Relaxed structures: ScIr

In ScIr, every Sc atom was replaced by Al, Y or Lu. Each began in the structure of ScIr, and the atoms and the lattice relaxed within its symmetry.

ScIr (Pm-3m), relaxed in LDA (GPAW):
{"group": "Pm-3m", "cell": {"a": 3.161}, "sites": [["Ir", "1a", 0, 0, 0], ["Sc", "1b", 0.5, 0.5, 0.5]]}

ScIr (Pm-3m), relaxed in LAK (VASP):
{"group": "Pm-3m", "cell": {"a": 3.247}, "sites": [["Ir", "1a", 0, 0, 0], ["Sc", "1b", 0.5, 0.5, 0.5]]}

YIr (Pm-3m), relaxed in LAK (VASP):
{"group": "Pm-3m", "cell": {"a": 3.462}, "sites": [["Ir", "1a", 0, 0, 0], ["Y", "1b", 0.5, 0.5, 0.5]]}

LuIr (Pm-3m), relaxed in PBEsol (VASP):
{"group": "Pm-3m", "cell": {"a": 3.316}, "sites": [["Ir", "1a", 0, 0, 0], ["Lu", "1b", 0.5, 0.5, 0.5]]}

LuIr (Pm-3m), relaxed in LDA (GPAW):
{"group": "Pm-3m", "cell": {"a": 3.282}, "sites": [["Ir", "1a", 0, 0, 0], ["Lu", "1b", 0.5, 0.5, 0.5]]}

LuIr (Pm-3m), relaxed in LAK (VASP):
{"group": "Pm-3m", "cell": {"a": 3.378}, "sites": [["Ir", "1a", 0, 0, 0], ["Lu", "1b", 0.5, 0.5, 0.5]]}

LuIr (Pm-3m), held on the lattice of ScIr, relaxed in PBEsol (VASP):
{"group": "Pm-3m", "cell": {"a": 3.191}, "sites": [["Ir", "1a", 0, 0, 0], ["Lu", "1b", 0.5, 0.5, 0.5]]}

LuIr (Pm-3m), held on the lattice of ScIr, relaxed in LDA (GPAW):
{"group": "Pm-3m", "cell": {"a": 3.16}, "sites": [["Ir", "1a", 0, 0, 0], ["Lu", "1b", 0.5, 0.5, 0.5]]}

LuIr (Pm-3m), held on the lattice of ScIr, relaxed in LAK (VASP):
{"group": "Pm-3m", "cell": {"a": 3.247}, "sites": [["Ir", "1a", 0, 0, 0], ["Lu", "1b", 0.5, 0.5, 0.5]]}
